Relaxed structures: MgGaAlO4

One point defect at a time was put into MgGaAlO4: Al vacancy; Ga vacancy. The perfect cell has 28 atoms. Its lattice was held, and the atoms relaxed.

MgGaAlO4 (Imma), relaxed in PBE (VASP):
{"group": "Imma", "cell": {"a": 5.832, "b": 5.913, "c": 8.333}, "sites": [["Al", "4d", 0.25, 0.25, 0.75], ["Ga", "4a", 0, 0, 0], ["Mg", "4e", 0, 0.25, 0.3746], ["O", "8h", 0, 0.0298, 0.7574], ["O", "8i", 0.2316, 0.25, 0.9822]]}

A neutral Al vacancy in MgGaAlO4 (Imma), 28-atom cell, spin-polarized, relaxed in PBE (VASP):
{"group": "P2/m", "cell": {"a": 5.832, "b": 5.913, "c": 8.333, "beta": 90.0}, "sites": [["Al", "1c", 0, 0, 0.5], ["Al", "1e", 0.5, 0.5, 0], ["Al", "1g", 0.5, 0, 0.5], ["Ga", "4o", 0.2536, 0.2509, 0.2483], ["Mg", "2m", 0.2536, 0, 0.868], ["Mg", "2n", 0.2487, 0.5, 0.6205], ["O", "2m", 0.022, 0, 0.2653], ["O", "2m", 0.4833, 0, 0.2752], ["O", "2n", 0.037, 0.5, 0.2582], ["O", "2n", 0.4882, 0.5, 0.2354], ["O", "4o", 0.2486, 0.2172, 0.4947], ["O", "4o", 0.2922, 0.2589, 0.0119]]}

A neutral Ga vacancy in MgGaAlO4 (Imma), 28-atom cell, spin-polarized, relaxed in PBE (VASP):
{"group": "P2/m", "cell": {"a": 5.913, "b": 5.832, "c": 8.333, "beta": 90.0}, "sites": [["Al", "4o", 0.2452, 0.2482, 0.7503], ["Ga", "1a", 0, 0, 0], ["Ga", "1f", 0, 0.5, 0.5], ["Ga", "1h", 0.5, 0.5, 0.5], ["Mg", "2m", 0.2539, 0, 0.3736], ["Mg", "2n", 0.2536, 0.5, 0.1277], ["O", "2m", 0.0225, 0, 0.7547], ["O", "2m", 0.452, 0, 0.7407], ["O", "2n", 0.0237, 0.5, 0.7363], ["O", "2n", 0.4658, 0.5, 0.7431], ["O", "4o", 0.2231, 0.2461, 0.975], ["O", "4o", 0.2509, 0.2689, 0.5166]]}
